Relaxed structures: Ba2Sr2PbGeS8

In Ba2Sr2PbGeS8, every Pb atom was replaced by Si, Ti or Sn. Each began in the structure of Ba2Sr2PbGeS8, and the atoms and the lattice relaxed within its symmetry.

Ba2Sr2PbGeS8 (Pm), unstable to distortion according to a learned potential, relaxed in HSE06 (VASP):
{"group": "Pm", "cell": {"a": 7.002, "b": 6.923, "c": 8.561, "beta": 107.76}, "sites": [["Ba", "1a", 0.7669, 0, 0.5635], ["Ba", "1b", 0.2471, 0.5, 0.4357], ["Ge", "1a", 0.2673, 0, 0.1883], ["Pb", "1b", 0.7333, 0.5, 0.8127], ["S", "1a", 0.0805, 0, 0.9295], ["S", "1a", 0.0866, 0, 0.3596], ["S", "1b", 0.9328, 0.5, 0.0988], ["S", "1b", 0.9343, 0.5, 0.6233], ["S", "2c", 0.4826, 0.245, 0.2406], ["S", "2c", 0.494, 0.232, 0.7518], ["Sr", "1a", 0.7238, 0, 0.0574], ["Sr", "1b", 0.2742, 0.5, 0.9465]]}

Ba2Sr2PbGeS8 (Pm), unstable to distortion according to a learned potential, relaxed in PBEsol (GPAW):
{"group": "Pm", "cell": {"a": 6.911, "b": 6.78, "c": 8.49, "beta": 107.82}, "sites": [["Ba", "1a", 0.7665, 0, 0.5632], ["Ba", "1b", 0.25, 0.5, 0.4373], ["Ge", "1a", 0.2727, 0, 0.1888], ["Pb", "1b", 0.7284, 0.5, 0.8125], ["S", "1a", 0.0816, 0, 0.9253], ["S", "1a", 0.0914, 0, 0.365], ["S", "1b", 0.9279, 0.5, 0.617], ["S", "1b", 0.9316, 0.5, 0.1027], ["S", "2c", 0.4847, 0.2254, 0.7515], ["S", "2c", 0.4916, 0.2516, 0.241], ["Sr", "1a", 0.7277, 0, 0.0593], ["Sr", "1b", 0.2699, 0.5, 0.944]]}

Ba2Sr2SiGeS8 (Pm), relaxed in PBEsol (GPAW):
{"group": "Pm", "cell": {"a": 6.64, "b": 6.655, "c": 8.512, "beta": 108.51}, "sites": [["Ba", "1a", 0.7746, 0, 0.5726], ["Ba", "1b", 0.22, 0.5, 0.4278], ["Ge", "1a", 0.2855, 0, 0.1967], ["S", "1a", 0.0869, 0, 0.3639], ["S", "1a", 0.1054, 0, 0.9296], ["S", "1b", 0.8909, 0.5, 0.0601], ["S", "1b", 0.9047, 0.5, 0.6424], ["S", "2c", 0.5039, 0.2495, 0.7494], ["S", "2c", 0.5046, 0.2597, 0.2531], ["Si", "1b", 0.7144, 0.5, 0.8035], ["Sr", "1a", 0.7241, 0, 0.05], ["Sr", "1b", 0.2765, 0.5, 0.9483]]}

Ba2Sr2SiGeS8 (Pm), relaxed in r2SCAN (VASP):
{"group": "Pm", "cell": {"a": 6.712, "b": 6.763, "c": 8.59, "beta": 108.43}, "sites": [["Ba", "1a", 0.7766, 0, 0.5734], ["Ba", "1b", 0.2182, 0.5, 0.4272], ["Ge", "1a", 0.2841, 0, 0.1967], ["S", "1a", 0.0861, 0, 0.3603], ["S", "1a", 0.1072, 0, 0.9334], ["S", "1b", 0.8895, 0.5, 0.0565], ["S", "1b", 0.9057, 0.5, 0.6459], ["S", "2c", 0.4992, 0.2549, 0.2526], ["S", "2c", 0.509, 0.2538, 0.7498], ["Si", "1b", 0.7159, 0.5, 0.8036], ["Sr", "1a", 0.722, 0, 0.0486], ["Sr", "1b", 0.2784, 0.5, 0.9495]]}

Ba2Sr2TiGeS8 (Pm), relaxed in PBEsol (GPAW):
{"group": "Pm", "cell": {"a": 6.723, "b": 6.649, "c": 8.568, "beta": 108.44}, "sites": [["Ba", "1a", 0.7755, 0, 0.5702], ["Ba", "1b", 0.2257, 0.5, 0.4292], ["Ge", "1a", 0.2823, 0, 0.1949], ["S", "1a", 0.086, 0, 0.361], ["S", "1a", 0.0997, 0, 0.9304], ["S", "1b", 0.9003, 0.5, 0.074], ["S", "1b", 0.9157, 0.5, 0.6359], ["S", "2c", 0.4944, 0.2419, 0.7482], ["S", "2c", 0.502, 0.2582, 0.2504], ["Sr", "1a", 0.7243, 0, 0.0512], ["Sr", "1b", 0.2784, 0.5, 0.9499], ["Ti", "1b", 0.7193, 0.5, 0.8061]]}

Ba2Sr2TiGeS8 (Pm), relaxed in r2SCAN (VASP):
{"group": "Pm", "cell": {"a": 6.818, "b": 6.784, "c": 8.635, "beta": 108.32}, "sites": [["Ba", "1a", 0.7762, 0, 0.57], ["Ba", "1b", 0.2253, 0.5, 0.4291], ["Ge", "1a", 0.2796, 0, 0.194], ["S", "1a", 0.0857, 0, 0.3579], ["S", "1a", 0.0993, 0, 0.9334], ["S", "1b", 0.9017, 0.5, 0.0725], ["S", "1b", 0.9179, 0.5, 0.6381], ["S", "2c", 0.495, 0.2526, 0.2489], ["S", "2c", 0.5001, 0.2456, 0.7496], ["Sr", "1a", 0.7226, 0, 0.0507], ["Sr", "1b", 0.2797, 0.5, 0.9506], ["Ti", "1b", 0.7217, 0.5, 0.8066]]}

Ba2Sr2SnGeS8 (Pm), unstable to distortion according to a learned potential, relaxed in PBEsol (GPAW):
{"group": "Pm", "cell": {"a": 6.857, "b": 6.759, "c": 8.491, "beta": 107.98}, "sites": [["Ba", "1a", 0.7674, 0, 0.5651], ["Ba", "1b", 0.2422, 0.5, 0.4346], ["Ge", "1a", 0.2745, 0, 0.1903], ["S", "1a", 0.0858, 0, 0.9259], ["S", "1a", 0.0899, 0, 0.3648], ["S", "1b", 0.9227, 0.5, 0.0926], ["S", "1b", 0.9234, 0.5, 0.6237], ["S", "2c", 0.4907, 0.2321, 0.7514], ["S", "2c", 0.4935, 0.2531, 0.2436], ["Sn", "1b", 0.7263, 0.5, 0.8104], ["Sr", "1a", 0.7269, 0, 0.0572], ["Sr", "1b", 0.2724, 0.5, 0.9452]]}

Ba2Sr2SnGeS8 (Pm), unstable to distortion according to a learned potential, relaxed in r2SCAN (VASP):
{"group": "Pm", "cell": {"a": 6.931, "b": 6.884, "c": 8.577, "beta": 107.96}, "sites": [["Ba", "1a", 0.7696, 0, 0.5658], ["Ba", "1b", 0.2395, 0.5, 0.4332], ["Ge", "1a", 0.2729, 0, 0.1905], ["S", "1a", 0.0875, 0, 0.93], ["S", "1a", 0.0885, 0, 0.3608], ["S", "1b", 0.9211, 0.5, 0.0894], ["S", "1b", 0.926, 0.5, 0.6275], ["S", "2c", 0.4881, 0.2482, 0.2434], ["S", "2c", 0.4957, 0.2364, 0.7516], ["Sn", "1b", 0.7279, 0.5, 0.81], ["Sr", "1a", 0.7242, 0, 0.0557], ["Sr", "1b", 0.2752, 0.5, 0.9471]]}

Ba2Sr2TiGeS8 (Pm), held on the lattice of Ba2Sr2PbGeS8, relaxed in HSE06 (VASP):
{"group": "Pm", "cell": {"a": 7.001, "b": 6.922, "c": 8.563, "beta": 107.76}, "sites": [["Ba", "1a", 0.7685, 0, 0.5677], ["Ba", "1b", 0.2311, 0.5, 0.4322], ["Ge", "1a", 0.2692, 0, 0.19], ["S", "1a", 0.0808, 0, 0.3567], ["S", "1a", 0.0902, 0, 0.9307], ["S", "1b", 0.9107, 0.5, 0.0735], ["S", "1b", 0.923, 0.5, 0.6406], ["S", "2c", 0.4812, 0.2466, 0.2447], ["S", "2c", 0.5146, 0.251, 0.7544], ["Sr", "1a", 0.724, 0, 0.0516], ["Sr", "1b", 0.2796, 0.5, 0.9489], ["Ti", "1b", 0.7313, 0.5, 0.8101]]}

Ba2Sr2TiGeS8 (Pm), held on the lattice of Ba2Sr2PbGeS8, relaxed in PBEsol (GPAW):
{"group": "Pm", "cell": {"a": 6.91, "b": 6.78, "c": 8.492, "beta": 107.82}, "sites": [["Ba", "1a", 0.7694, 0, 0.5676], ["Ba", "1b", 0.2307, 0.5, 0.4325], ["Ge", "1a", 0.2747, 0, 0.1911], ["S", "1a", 0.0841, 0, 0.3613], ["S", "1a", 0.092, 0, 0.9272], ["S", "1b", 0.9084, 0.5, 0.0762], ["S", "1b", 0.9181, 0.5, 0.6363], ["S", "2c", 0.4904, 0.2532, 0.246], ["S", "2c", 0.5062, 0.2459, 0.7531], ["Sr", "1a", 0.7266, 0, 0.053], ["Sr", "1b", 0.2766, 0.5, 0.9473], ["Ti", "1b", 0.7262, 0.5, 0.8093]]}

Ba2Sr2TiGeS8 (Pm), held on the lattice of Ba2Sr2PbGeS8, relaxed in r2SCAN (VASP):
{"group": "Pm", "cell": {"a": 6.987, "b": 6.911, "c": 8.581, "beta": 107.82}, "sites": [["Ba", "1a", 0.7706, 0, 0.5679], ["Ba", "1b", 0.23, 0.5, 0.4318], ["Ge", "1a", 0.2725, 0, 0.1908], ["S", "1a", 0.0835, 0, 0.3578], ["S", "1a", 0.0926, 0, 0.9309], ["S", "1b", 0.9088, 0.5, 0.0743], ["S", "1b", 0.9207, 0.5, 0.6389], ["S", "2c", 0.4847, 0.2481, 0.245], ["S", "2c", 0.5106, 0.2493, 0.7538], ["Sr", "1a", 0.724, 0, 0.0519], ["Sr", "1b", 0.2787, 0.5, 0.9487], ["Ti", "1b", 0.7282, 0.5, 0.8094]]}
